Crystal record: CaMg2Mn2O7 (Cmc21)

The starting structure is that of Ca3Ti2O7 (Cmc21), with Ti replaced by Mn, and the Ca on one of its sites replaced by Mg.

Method
VASP relaxed the atoms and the lattice in PBE+U, with PBE PAW potentials (O, Mg, Ca_pv, Mn_pv), a 520 eV cutoff, Gaussian smearing of 0.05 eV, U = 3.9 eV on Mn d and 5×5×4 k-points along the computed cell's own vectors. r2SCAN was run once at that geometry, with no U, from the same starting spins. The spins are collinear and spin–orbit coupling is left out, so no moment has an orbital part. An atom's moment is the part within a sphere round it, so the atoms' moments needn't add up to the cell's. In a test, such moments on V to Ni lay typically 0.2 to 0.4 μB from measured ordered moments. In a test, a search of spin orders like the one below ended with antiparallel spins for three in four known antiferromagnets, and with parallel ones for seven in eight ferromagnets.

Computing times, on virtual CPUs of a shared server
Method | k-points | Work | Runs | Total CPU time
PBE+U (VASP) | 5×5×4 | 1 cell of 24 atoms, relaxed | 4 | 2.5 h
r2SCAN (VASP) | 5×5×4 | 1 cell of 24 atoms, fixed geometry | 1 | 1.8 h
A total includes any relaxation, mostly from another method's geometry, and further runs for band edges, spin states, other properties or references, whose cells and meshes can differ.

The PBE+U formation energy is against the pure elements, each relaxed by the same method but with no U on Mn. It includes the fitted corrections of Wang et al. (2021) that the Materials Project uses: −0.687 eV for each O and −1.668 eV for each Mn. In a test on known compounds, such values lay typically 0.05 eV per atom from measured enthalpies, and over 0.18 in one case of ten. It doesn't show whether the crystal is stable against other compounds.

Structure
The crystal is orthorhombic (Cmc21). Its 24-atom cell in fractional coordinates:
a, b, c = 9.342, 9.342, 5.368 Å; α, β, γ = 90°, 90°, 32.17°
O 0.811 0.923 0.2001
O 0.189 0.077 0.7001
O 0.923 0.811 0.7001
O 0.077 0.189 0.2001
O 0.3557 0.4698 0.3041
O 0.6443 0.5302 0.8041
O 0.4698 0.3557 0.8041
O 0.5302 0.6443 0.3041
O 0.1528 0.4329 0.0465
O 0.8472 0.5671 0.5465
O 0.1641 0.8359 0.98
O 0.8359 0.1641 0.48
O 0.5671 0.8472 0.0465
O 0.4329 0.1528 0.5465
Mg 0.4604 0.9267 0.4267
Mg 0.5396 0.0733 0.9267
Mg 0.0733 0.5396 0.4267
Mg 0.9267 0.4604 0.9267
Ca 0.7354 0.2646 0.0602
Ca 0.2646 0.7354 0.5602
Mn 0.8561 0.3597 0.4983
Mn 0.1439 0.6403 0.9983
Mn 0.3597 0.8561 0.9983
Mn 0.6403 0.1439 0.4983

Spin moments in μB, in the same order of atoms:
PBE+U: −0.07 −0.07 −0.07 −0.07 −0.07 −0.07 −0.07 −0.07 −0.05 −0.05 −0.01 −0.01 −0.05 −0.05 0.00 0.00 0.00 0.00 0.01 0.01 3.15 3.15 3.15 3.15
r2SCAN: −0.01 −0.01 −0.01 −0.01 0.00 0.00 0.00 0.00 0.00 0.00 0.06 0.06 0.00 0.00 0.00 0.00 0.00 0.00 0.01 0.01 2.89 2.89 2.89 2.89

Results
Net spin moment of the 24-atom cell: PBE+U gives 12.00 μB, r2SCAN gives 12.00 μB
Formation energy: PBE+U gives −2.517 eV/atom
Volume: PBE+U gives 10.39 Å³ per atom

In PBE+U the state given has parallel spins, and a gap at the computed k-points. Its spins started with sizes of 5 μB on Mn. The crystal was first relaxed from a start with parallel spins, and two other patterns of signs were then tried at that geometry. The first state is the one given. The nearest other had antiparallel spins that cancel, and lay within 1 meV per atom of Mn of it, above or below. So small a difference leaves the true order open. The relaxation kept the symmetry of the atoms and their starting spins. Any distortions of under 0.02 Å were then averaged out.